Relaxed structures: CaPtPdGa2

Films of CaPtPdGa2 with (100) faces were cut to different thicknesses. Each has the bulk's composition, and bare surfaces. Indices refer to the conventional cell of the ordered crystal (P4/nmm). The in-plane lattice was held at the bulk's, and all atoms relaxed.

CaPtPdGa2 (P4/nmm), relaxed in PBEsol:
{"group": "P4/nmm", "origin": 2, "cell": {"a": 4.097, "c": 10.901}, "sites": [["Ca", "2c", 0.25, 0.25, 0.7458], ["Ga", "2b", 0.25, 0.75, 0.5], ["Ga", "2c", 0.25, 0.25, 0.1334], ["Pd", "2a", 0.25, 0.75, 0], ["Pt", "2c", 0.25, 0.25, 0.3614]]}

CaPtPdGa2 (P4/nmm), relaxed in r2SCAN+SOC:
{"group": "P4/nmm", "origin": 2, "cell": {"a": 4.159, "c": 10.762}, "sites": [["Ca", "2c", 0.25, 0.25, 0.7434], ["Ga", "2b", 0.25, 0.75, 0.5], ["Ga", "2c", 0.25, 0.25, 0.1322], ["Pd", "2a", 0.25, 0.75, 0], ["Pt", "2c", 0.25, 0.25, 0.3625]]}

The (100) surface of CaPtPdGa2 (P4/nmm), 4.1 Å film, relaxed in r2SCAN:
10
Lattice="4.1456 0 0 0 10.8422 0 0 0 15.0488" pbc="T T F"
Ga 0 1.334 6.211
Pd 2.073 0.052 6.624
Ga 2.073 5.148 6.628
Ca 0 8.457 6.643
Pt 0 3.76 6.785
Pt 2.073 7.082 8.263
Ca 2.073 2.385 8.405
Ga 0 5.694 8.421
Pd 0 10.79 8.425
Ga 2.073 9.509 8.838

The (100) surface of CaPtPdGa2 (P4/nmm), 4.1 Å film, relaxed in PBEsol:
10
Lattice="4.097 0 0 0 10.9004 0 0 0 15.0488" pbc="T T F"
Ga 0 1.349 6.21
Pd 2.049 0.04 6.626
Ga 2.049 5.139 6.644
Ca 0 8.559 6.62
Pt 0 3.748 6.858
Pt 2.049 7.152 8.19
Ca 2.049 2.341 8.429
Ga 0 5.761 8.405
Pd 0 10.86 8.423
Ga 2.049 9.551 8.839

The (100) surface of CaPtPdGa2 (P4/nmm), 4.1 Å film, relaxed in r2SCAN+SOC:
10
Lattice="4.1587 0 0 0 10.7635 0 0 0 15.0488" pbc="T T F"
Ga 0 1.325 6.209
Pd 2.079 0.051 6.627
Ga 2.079 5.11 6.621
Ca 0 8.378 6.647
Pt 0 3.743 6.771
Pt 2.079 7.02 8.278
Ca 2.079 2.385 8.401
Ga 0 5.654 8.427
Pd 0 10.712 8.422
Ga 2.079 9.439 8.84

The (100) surface of CaPtPdGa2 (P4/nmm), 6.1 Å film, relaxed in r2SCAN:
15
Lattice="4.1456 0 0 0 10.8422 0 0 0 17.0976" pbc="T T F"
Ga 0 1.419 6.286
Pt 0 3.895 6.549
Ga 2.073 5.31 6.515
Pd 2.073 0.154 6.651
Ca 0 8.118 6.672
Ca 2.073 2.701 8.549
Ga 0 5.401 8.549
Pt 2.073 6.932 8.549
Ga 2.073 9.427 8.549
Pd 0 10.814 8.549
Pd 2.073 0.154 10.446
Ca 0 8.118 10.425
Pt 0 3.895 10.548
Ga 2.073 5.31 10.583
Ga 0 1.419 10.812

The (100) surface of CaPtPdGa2 (P4/nmm), 6.1 Å film, relaxed in PBEsol:
15
Lattice="4.097 0 0 0 10.9004 0 0 0 17.0976" pbc="T T F"
Ga 0 1.435 6.317
Ga 2.049 5.339 6.524
Pt 0 3.905 6.568
Pd 2.049 0.137 6.669
Ca 0 8.184 6.69
Ca 2.049 2.716 8.549
Ga 0 5.434 8.549
Pt 2.049 6.975 8.549
Ga 2.049 9.462 8.549
Pd 0 10.875 8.549
Pd 2.049 0.137 10.428
Ca 0 8.184 10.407
Pt 0 3.905 10.53
Ga 2.049 5.339 10.574
Ga 0 1.435 10.781

The (100) surface of CaPtPdGa2 (P4/nmm), 6.1 Å film, relaxed in r2SCAN+SOC:
15
Lattice="4.1587 0 0 0 10.7635 0 0 0 17.0976" pbc="T T F"
Ga 0 1.412 6.281
Pt 0 3.88 6.533
Ga 2.079 5.27 6.504
Pd 2.079 0.158 6.651
Ca 0 8.044 6.672
Ca 2.079 2.688 8.549
Ga 0 5.357 8.549
Pt 2.079 6.871 8.549
Ga 2.079 9.357 8.549
Pd 0 10.737 8.549
Pd 2.079 0.158 10.447
Ca 0 8.044 10.426
Pt 0 3.88 10.565
Ga 2.079 5.27 10.593
Ga 0 1.412 10.816

The (100) surface of CaPtPdGa2 (P4/nmm), 8.2 Å film, relaxed in r2SCAN:
20
Lattice="4.1456 0 0 0 10.8422 0 0 0 19.1464" pbc="T T F"
Ga 0 1.455 6.308
Ga 2.073 5.321 6.408
Pt 0 3.93 6.522
Pd 2.073 0.159 6.665
Ca 0 8.131 6.652
Ca 2.073 2.759 8.494
Pt 2.073 6.908 8.452
Pd 0 10.816 8.525
Ga 0 5.389 8.571
Ga 2.073 9.404 8.578
Pd 2.073 0.026 10.621
Ga 0 1.438 10.568
Ga 2.073 5.454 10.575
Pt 0 3.934 10.694
Ca 0 8.083 10.652
Ca 2.073 2.711 12.495
Pd 0 10.683 12.481
Pt 2.073 6.912 12.624
Ga 0 5.521 12.738
Ga 2.073 9.387 12.839

The (100) surface of CaPtPdGa2 (P4/nmm), 8.2 Å film, relaxed in PBEsol:
20
Lattice="4.097 0 0 0 10.9004 0 0 0 19.1464" pbc="T T F"
Ga 0 1.433 6.342
Ga 2.049 5.323 6.432
Pt 0 3.905 6.544
Pd 2.049 0.106 6.701
Ca 0 8.219 6.681
Pt 2.049 6.935 8.448
Ca 2.049 2.772 8.498
Pd 0 10.858 8.548
Ga 0 5.404 8.565
Ga 2.049 9.423 8.617
Ga 0 1.478 10.53
Pd 2.049 0.042 10.598
Ga 2.049 5.496 10.582
Ca 0 8.128 10.648
Pt 0 3.965 10.698
Pd 0 10.794 12.445
Ca 2.049 2.682 12.465
Pt 2.049 6.995 12.602
Ga 0 5.578 12.715
Ga 2.049 9.468 12.805

The (100) surface of CaPtPdGa2 (P4/nmm), 8.2 Å film, relaxed in r2SCAN+SOC:
20
Lattice="4.1587 0 0 0 10.7635 0 0 0 19.1464" pbc="T T F"
Ga 0 1.459 6.312
Ga 2.079 5.292 6.392
Pt 0 3.924 6.504
Ca 0 8.048 6.648
Pd 2.079 0.169 6.666
Ca 2.079 2.754 8.495
Pt 2.079 6.851 8.453
Pd 0 10.742 8.522
Ga 0 5.349 8.57
Ga 2.079 9.335 8.573
Pd 2.079 0.021 10.625
Ga 0 1.428 10.573
Ga 2.079 5.414 10.576
Pt 0 3.912 10.694
Ca 0 8.009 10.652
Ca 2.079 2.715 12.498
Pd 0 10.594 12.48
Pt 2.079 6.84 12.643
Ga 0 5.471 12.755
Ga 2.079 9.305 12.834
